Computed properties of Si5GeSb8 (Pm)

This crystal was derived from Si3N4 (P63/m) by replacing 16.7% of the Si by Ge in an ordered pattern, then replacing N by Sb.

PBE: plane-wave DFT (VASP), gave the structure
PET-OMat-S: machine-learned potential, relaxed for itself

Computing times, on virtual CPUs of a shared server
Method | k-points | One run
PBE (VASP) | 4×8×4 | 3.3 min on 8 CPUs
r2SCAN (VASP) | 4×8×4 | 5 min on 12 CPUs
PET-OMat-S | n/a | under 1 s on 1 CPU
One run is the wall time to compute the 14-atom cell from scratch, at fixed geometry with those k-points, plus any analysis of its bands, orbitals and charges, which differs between methods.

An atom moved by 0.9 Å as the cell relaxed, so its bonds may not be those that it was built with. A machine-learned potential finds that this structure, once disturbed, distorts and gains at least 18 meV per atom. The density of states is a broadened average over interpolated bands, and can be 20% or more from the value at the Fermi level itself.

The crystal is monoclinic (Pm). Its primitive cell in fractional coordinates:
a, b, c = 11.028, 4.383, 11 Å; α, β, γ = 90°, 119.16°, 90°
Sb 0.33 0.25 0.6673
Sb 0.6707 0.75 0.3337
Sb 0.9432 0.25 0.5886
Sb 0.3652 0.75 0.956
Sb 0.5901 0.75 0.6406
Sb 0.4084 0.25 0.3572
Sb 0.0498 0.75 0.4029
Sb 0.6457 0.25 0.0483
Ge 0.2023 0.25 0.8262
Si 0.3979 0.75 0.2119
Si 0.8141 0.75 0.607
Si 0.1857 0.25 0.3937
Si 0.603 0.25 0.7869
Si 0.7937 0.75 0.1796

Formation energy (eV/atom): PBE gives 0.358, PET-OMat-S gives 0.360
Volume per atom (Å³): PBE gives 33.17, PET-OMat-S gives 33.13
Density of states within 0.4 eV of E_F (states/eV per atom): PBE gives 0.33

It has no band gap in PBE, and the states at the Fermi level are mainly Sb p.

At 0 K, PET-OMat-S finds it unstable, with imaginary vibration at the zone centre (down to 50i cm⁻¹). In PBE it is unstable against its elements.